Relaxed structures: InGa2P2As

In InGa2P2As, every P atom was replaced by N or Sb. Each began in the structure of InGa2P2As, and the atoms and the lattice relaxed within its symmetry.

InGa2P2As (Imm2), relaxed in r2SCAN (our DFT code):
{"group": "Imm2", "cell": {"a": 3.988, "b": 12.045, "c": 5.683}, "sites": [["As", "2a", 0, 0, 0.2204], ["Ga", "4d", 0, 0.1735, 0.9958], ["In", "2b", 0, 0.5, 0.012], ["P", "4d", 0, 0.3238, 0.263]]}

InGa2P2As (Imm2), relaxed in LDA (our DFT code):
{"group": "Imm2", "cell": {"a": 3.94, "b": 11.897, "c": 5.615}, "sites": [["As", "2a", 0, 0, 0.2206], ["Ga", "4d", 0, 0.1735, 0.9955], ["In", "2b", 0, 0.5, 0.0124], ["P", "4d", 0, 0.3239, 0.263]]}

InGa2N2As (Imm2), relaxed in r2SCAN (our DFT code):
{"group": "Imm2", "cell": {"a": 3.201, "b": 11.63, "c": 5.051}, "sites": [["As", "2a", 0, 0, 0.177], ["Ga", "4d", 0, 0.1993, 0.9683], ["In", "2b", 0, 0.5, 0.1292], ["N", "4d", 0, 0.3078, 0.2536]]}

InGa2N2As (Imm2), relaxed in PBEsol (VASP):
{"group": "Imm2", "cell": {"a": 3.191, "b": 11.624, "c": 5.043}, "sites": [["As", "2a", 0, 0, 0.177], ["Ga", "4d", 0, 0.1993, 0.9683], ["In", "2b", 0, 0.5, 0.1302], ["N", "4d", 0, 0.3081, 0.2531]]}

InGa2Sb2As (Imm2), relaxed in r2SCAN (our DFT code):
{"group": "Imm2", "cell": {"a": 4.333, "b": 12.931, "c": 6.135}, "sites": [["As", "2a", 0, 0, 0.2278], ["Ga", "4d", 0, 0.1599, 0.0102], ["In", "2b", 0, 0.5, 0.9784], ["Sb", "4d", 0, 0.3274, 0.2617]]}

InGa2Sb2As (Imm2), relaxed in LDA (our DFT code):
{"group": "Imm2", "cell": {"a": 4.273, "b": 12.757, "c": 6.049}, "sites": [["As", "2a", 0, 0, 0.2285], ["Ga", "4d", 0, 0.1599, 0.01], ["In", "2b", 0, 0.5, 0.9789], ["Sb", "4d", 0, 0.3274, 0.2613]]}
